Relaxed structures: La2Ti2O7

A uniaxial stress strained La2Ti2O7 along [010]. Positive strain is tensile. The atoms and the rest of the lattice relaxed, so that the only stress is the imposed one.

La2Ti2O7 (Cmc21), -1.2% uniaxial strain along [010], relaxed in PBEsol (Quantum ESPRESSO):
{"group": "Cmc2_1", "cell": {"a": 3.904, "b": 25.128, "c": 5.544}, "sites": [["La", "4a", 0, 0.2982, 0.3393], ["La", "4a", 0, 0.4471, 0.7561], ["O", "4a", 0, 0.0111, 0.0256], ["O", "4a", 0, 0.0921, 0.4392], ["O", "4a", 0, 0.1182, 0.9476], ["O", "4a", 0, 0.2036, 0.5636], ["O", "4a", 0, 0.2205, 0.0803], ["O", "4a", 0, 0.3463, 0.7561], ["O", "4a", 0, 0.4502, 0.2321], ["Ti", "4a", 0, 0.0605, 0.7592], ["Ti", "4a", 0, 0.1636, 0.2966]]}

La2Ti2O7 (Cmc21), -2.4% uniaxial strain along [010], relaxed in PBEsol (Quantum ESPRESSO):
{"group": "Cmc2_1", "cell": {"a": 3.915, "b": 24.823, "c": 5.556}, "sites": [["La", "4a", 0, 0.2991, 0.3393], ["La", "4a", 0, 0.4468, 0.756], ["O", "4a", 0, 0.0113, 0.0266], ["O", "4a", 0, 0.0921, 0.4389], ["O", "4a", 0, 0.1191, 0.9462], ["O", "4a", 0, 0.2041, 0.5637], ["O", "4a", 0, 0.2212, 0.0796], ["O", "4a", 0, 0.3459, 0.7569], ["O", "4a", 0, 0.4496, 0.2332], ["Ti", "4a", 0, 0.0607, 0.7586], ["Ti", "4a", 0, 0.1643, 0.2967]]}

La2Ti2O7 (Cmc21), -3.6% uniaxial strain along [010], relaxed in PBEsol (Quantum ESPRESSO):
{"group": "Cmc2_1", "cell": {"a": 3.926, "b": 24.517, "c": 5.567}, "sites": [["La", "4a", 0, 0.3, 0.3389], ["La", "4a", 0, 0.4466, 0.7564], ["O", "4a", 0, 0.0114, 0.0277], ["O", "4a", 0, 0.0921, 0.4387], ["O", "4a", 0, 0.12, 0.9452], ["O", "4a", 0, 0.2047, 0.5635], ["O", "4a", 0, 0.2218, 0.0787], ["O", "4a", 0, 0.3456, 0.7576], ["O", "4a", 0, 0.4489, 0.2342], ["Ti", "4a", 0, 0.0608, 0.7581], ["Ti", "4a", 0, 0.165, 0.2965]]}

La2Ti2O7 (Cmc21), -3.6% uniaxial strain along [010], other dimensions held, relaxed in PBEsol (Quantum ESPRESSO):
{"group": "Cmc2_1", "cell": {"a": 3.896, "b": 24.517, "c": 5.531}, "sites": [["La", "4a", 0, 0.3004, 0.1633], ["La", "4a", 0, 0.4464, 0.7476], ["O", "4a", 0, 0.011, 0.4717], ["O", "4a", 0, 0.0923, 0.0607], ["O", "4a", 0, 0.1196, 0.5522], ["O", "4a", 0, 0.2049, 0.9352], ["O", "4a", 0, 0.2219, 0.4225], ["O", "4a", 0, 0.3454, 0.7407], ["O", "4a", 0, 0.4489, 0.2636], ["Ti", "4a", 0, 0.0608, 0.7431], ["Ti", "4a", 0, 0.1652, 0.2039]]}
